Ba2AuSbTe4 (Pmmm)

The starting structure is that of PbSnTe2 (P4/mmm), with Sn replaced by equal parts of Au and Sb and Pb replaced by Ba in one ordered arrangement.

The geometry is from r2SCAN (VASP, 520 eV cutoff) under symmetry constraints. Values from PBEsol (VASP) and the machine-learned potential PET-OMAD-S follow a separate relaxation.

Computing times, on virtual CPUs of a shared server
Method | k-points | One run
r2SCAN (VASP) | 8×6×4 | not given
r2SCAN (GPAW) | 8×6×4 | 6.7 min on 8 CPUs
PBEsol (VASP) | 8×6×4 | not given
LAK (VASP) | 8×6×4 | not given
PET-OMAD-S | n/a | under 1 s on 1 CPU
One run is the wall time to compute the 8-atom cell from scratch, at fixed geometry with those k-points, plus any analysis of its bands, orbitals and charges, which differs between methods.

A machine-learned potential finds that this structure, once disturbed, distorts and gains at least 198 meV per atom. The density of states is a broadened average over interpolated bands, and can be 20% or more from the value at the Fermi level itself. The orbitals' densities at the program's own Fermi level add up to more than the r2SCAN density of states. Two such values in three are over 10% too low, and some by half.

Formation energy (eV/atom): r2SCAN gives −0.820, PBEsol gives −0.651, PET-OMAD-S gives −0.643
Volume per atom (Å³): r2SCAN gives 37.66, PBEsol gives 35.00, PET-OMAD-S gives 35.10
Density of states at E_F (states/eV per atom): r2SCAN gives 0.22, PBEsol gives 0.28

It has no band gap in r2SCAN.

At 0 K, PET-OMAD-S finds it unstable, with imaginary vibration at the zone centre (down to 89i cm⁻¹).

The crystal is orthorhombic (Pmmm). Its primitive cell in POSCAR format:
Ba2AuSbTe4
1.0
4.7254 0 0
0 6.5122 0
0 0 9.7901
Sb Te Ba Au
1 4 2 1
Direct
0.5 0.5 0
0 0.5 0.7849
0.5 0 0
0 0.5 0.2151
0.5 0 0.5
0 0 0.744
0 0 0.256
0.5 0.5 0.5